Relaxed structures: V2CS2

In V2CS2, one S atom in 14 was replaced by As, Se or Bi. All runs used one cell of 35 atoms, in which the atoms and the lattice relaxed.

V2CS2 (R-3m), relaxed in r2SCAN+D3(BJ):
{"group": "R-3m", "cell": {"a": 3.047, "c": 25.139}, "sites": [["C", "3a", 0, 0, 0], ["S", "6c", 0, 0, 0.2283], ["V", "6c", 0, 0, 0.3765]]}

V2CS2 (R-3m), relaxed in rVV10:
{"group": "R-3m", "cell": {"a": 3.091, "c": 25.415}, "sites": [["C", "3a", 0, 0, 0], ["S", "6c", 0, 0, 0.228], ["V", "6c", 0, 0, 0.3764]]}

V2CS2 (R-3m), relaxed in r2SCAN+rVV10:
{"group": "R-3m", "cell": {"a": 3.054, "c": 25.412}, "sites": [["C", "3a", 0, 0, 0], ["S", "6c", 0, 0, 0.2293], ["V", "6c", 0, 0, 0.3761]]}

As substituting for S in V2CS2 (R-3m), 1 in 14, relaxed in r2SCAN+D3(BJ):
{"group": "R3", "cell": {"a": 8.056, "c": 25.304}, "sites": [["As", "3a", 0, 0, 0.7803], ["C", "3a", 0, 0, 0.9998], ["C", "9b", 0.0469, 0.2377, 0.667], ["C", "9b", 0.1417, 0.7128, 0.9998], ["S", "3a", 0, 0, 0.2285], ["S", "9b", 0.0486, 0.239, 0.8954], ["S", "9b", 0.0491, 0.2414, 0.4378], ["S", "9b", 0.1432, 0.7144, 0.2287], ["S", "9b", 0.1441, 0.7192, 0.7711], ["V", "3a", 0, 0, 0.3765], ["V", "3a", 0, 0, 0.6231], ["V", "9b", 0.0453, 0.2367, 0.29], ["V", "9b", 0.0512, 0.239, 0.0427], ["V", "9b", 0.141, 0.7135, 0.3751], ["V", "9b", 0.1448, 0.7158, 0.6231]]}

As substituting for S in V2CS2 (R-3m), 1 in 14, relaxed in rVV10:
{"group": "R3", "cell": {"a": 8.172, "c": 25.604}, "sites": [["As", "3a", 0, 0, 0.2187], ["C", "3a", 0, 0, 0.0002], ["C", "9b", 0.046, 0.8083, 0.6669], ["C", "9b", 0.1425, 0.429, 0.9996], ["S", "3a", 0, 0, 0.7717], ["S", "9b", 0.0478, 0.81, 0.4381], ["S", "9b", 0.0524, 0.8108, 0.8955], ["S", "9b", 0.141, 0.4254, 0.2288], ["S", "9b", 0.1428, 0.4276, 0.7714], ["V", "3a", 0, 0, 0.3767], ["V", "3a", 0, 0, 0.6237], ["V", "9b", 0.0469, 0.8074, 0.2918], ["V", "9b", 0.0492, 0.8116, 0.0434], ["V", "9b", 0.1421, 0.4303, 0.3766], ["V", "9b", 0.1454, 0.4276, 0.6242]]}

As substituting for S in V2CS2 (R-3m), 1 in 14, relaxed in r2SCAN+rVV10:
{"group": "R3", "cell": {"a": 8.072, "c": 25.611}, "sites": [["As", "3a", 0, 0, 0.2208], ["C", "3a", 0, 0, 0.0001], ["C", "9b", 0.0461, 0.8084, 0.6669], ["C", "9b", 0.1425, 0.4289, 0.9997], ["S", "3a", 0, 0, 0.7704], ["S", "9b", 0.0477, 0.8099, 0.4369], ["S", "9b", 0.0526, 0.8107, 0.8967], ["S", "9b", 0.141, 0.4252, 0.23], ["S", "9b", 0.143, 0.4278, 0.7702], ["V", "3a", 0, 0, 0.3764], ["V", "3a", 0, 0, 0.624], ["V", "9b", 0.0468, 0.8077, 0.292], ["V", "9b", 0.0491, 0.8114, 0.043], ["V", "9b", 0.1419, 0.43, 0.3762], ["V", "9b", 0.1455, 0.4276, 0.6245]]}

Se substituting for S in V2CS2 (R-3m), 1 in 14, relaxed in r2SCAN+D3(BJ):
{"group": "R3", "cell": {"a": 8.073, "c": 25.303}, "sites": [["C", "3a", 0, 0, 0.0003], ["C", "9b", 0.0476, 0.8094, 0.667], ["C", "9b", 0.1431, 0.429, 0.9998], ["S", "3a", 0, 0, 0.7712], ["S", "9b", 0.0474, 0.8103, 0.8958], ["S", "9b", 0.0475, 0.8097, 0.4378], ["S", "9b", 0.1425, 0.4279, 0.7711], ["S", "9b", 0.1428, 0.4295, 0.2292], ["Se", "3a", 0, 0, 0.223], ["V", "3a", 0, 0, 0.3761], ["V", "3a", 0, 0, 0.624], ["V", "9b", 0.0481, 0.8101, 0.0432], ["V", "9b", 0.0482, 0.8068, 0.2909], ["V", "9b", 0.1427, 0.4291, 0.3764], ["V", "9b", 0.1435, 0.4287, 0.6241]]}

Se substituting for S in V2CS2 (R-3m), 1 in 14, relaxed in rVV10:
{"group": "R3", "cell": {"a": 8.189, "c": 25.572}, "sites": [["C", "3a", 0, 0, 0.9997], ["C", "9b", 0.0474, 0.2376, 0.6669], ["C", "9b", 0.1428, 0.7142, 0.9997], ["S", "3a", 0, 0, 0.2285], ["S", "9b", 0.0466, 0.2371, 0.4378], ["S", "9b", 0.0479, 0.2389, 0.8953], ["S", "9b", 0.1431, 0.7141, 0.2286], ["S", "9b", 0.1436, 0.714, 0.7711], ["Se", "3a", 0, 0, 0.7777], ["V", "3a", 0, 0, 0.3759], ["V", "3a", 0, 0, 0.624], ["V", "9b", 0.0468, 0.2374, 0.2903], ["V", "9b", 0.0481, 0.2379, 0.0424], ["V", "9b", 0.1399, 0.715, 0.3756], ["V", "9b", 0.1435, 0.7148, 0.6236]]}

Se substituting for S in V2CS2 (R-3m), 1 in 14, relaxed in r2SCAN+rVV10:
{"group": "R3", "cell": {"a": 8.089, "c": 25.566}, "sites": [["C", "3a", 0, 0, 0.9997], ["C", "9b", 0.0474, 0.2377, 0.6669], ["C", "9b", 0.1428, 0.7142, 0.9997], ["S", "3a", 0, 0, 0.2297], ["S", "9b", 0.0466, 0.2372, 0.4366], ["S", "9b", 0.0479, 0.2387, 0.8965], ["S", "9b", 0.1431, 0.7142, 0.2299], ["S", "9b", 0.1436, 0.7141, 0.7699], ["Se", "3a", 0, 0, 0.7761], ["V", "3a", 0, 0, 0.3756], ["V", "3a", 0, 0, 0.6243], ["V", "9b", 0.0467, 0.2374, 0.2906], ["V", "9b", 0.0481, 0.2379, 0.0421], ["V", "9b", 0.14, 0.715, 0.3754], ["V", "9b", 0.1435, 0.7147, 0.6239]]}

Bi substituting for S in V2CS2 (R-3m), 1 in 14, relaxed in r2SCAN+D3(BJ):
{"group": "R3", "cell": {"a": 8.072, "c": 25.874}, "sites": [["Bi", "3a", 0, 0, 0.7937], ["C", "3a", 0, 0, 0.9996], ["C", "9b", 0.0463, 0.2371, 0.667], ["C", "9b", 0.142, 0.7126, 0.9993], ["S", "3a", 0, 0, 0.23], ["S", "9b", 0.0487, 0.2402, 0.8976], ["S", "9b", 0.0507, 0.2445, 0.4353], ["S", "9b", 0.1437, 0.7145, 0.2308], ["S", "9b", 0.1444, 0.7221, 0.7687], ["V", "3a", 0, 0, 0.3755], ["V", "3a", 0, 0, 0.6239], ["V", "9b", 0.0423, 0.2333, 0.2904], ["V", "9b", 0.0505, 0.2389, 0.0411], ["V", "9b", 0.1342, 0.7138, 0.3722], ["V", "9b", 0.1458, 0.7155, 0.6235]]}

Bi substituting for S in V2CS2 (R-3m), 1 in 14, relaxed in rVV10:
{"group": "R3", "cell": {"a": 8.188, "c": 26.241}, "sites": [["Bi", "3a", 0, 0, 0.2057], ["C", "3a", 0, 0, 0.0003], ["C", "9b", 0.0461, 0.8088, 0.6675], ["C", "9b", 0.1427, 0.4298, 0.9997], ["S", "3a", 0, 0, 0.7701], ["S", "9b", 0.0477, 0.8104, 0.4358], ["S", "9b", 0.0548, 0.811, 0.8981], ["S", "9b", 0.1398, 0.4229, 0.2314], ["S", "9b", 0.1417, 0.4264, 0.769], ["V", "3a", 0, 0, 0.3756], ["V", "3a", 0, 0, 0.6249], ["V", "9b", 0.0475, 0.8006, 0.2947], ["V", "9b", 0.0486, 0.8123, 0.0429], ["V", "9b", 0.1429, 0.4335, 0.3761], ["V", "9b", 0.1442, 0.4275, 0.6259]]}

Bi substituting for S in V2CS2 (R-3m), 1 in 14, relaxed in r2SCAN+rVV10:
{"group": "R3", "cell": {"a": 8.089, "c": 26.145}, "sites": [["Bi", "3a", 0, 0, 0.2074], ["C", "3a", 0, 0, 0.0004], ["C", "9b", 0.0458, 0.8086, 0.6674], ["C", "9b", 0.1425, 0.4296, 0.9997], ["S", "3a", 0, 0, 0.769], ["S", "9b", 0.0478, 0.8103, 0.4349], ["S", "9b", 0.0556, 0.8111, 0.8989], ["S", "9b", 0.1395, 0.4221, 0.2323], ["S", "9b", 0.1421, 0.4268, 0.7682], ["V", "3a", 0, 0, 0.3757], ["V", "3a", 0, 0, 0.625], ["V", "9b", 0.0469, 0.8008, 0.2948], ["V", "9b", 0.0487, 0.8124, 0.0427], ["V", "9b", 0.142, 0.4333, 0.3758], ["V", "9b", 0.1449, 0.4277, 0.626]]}
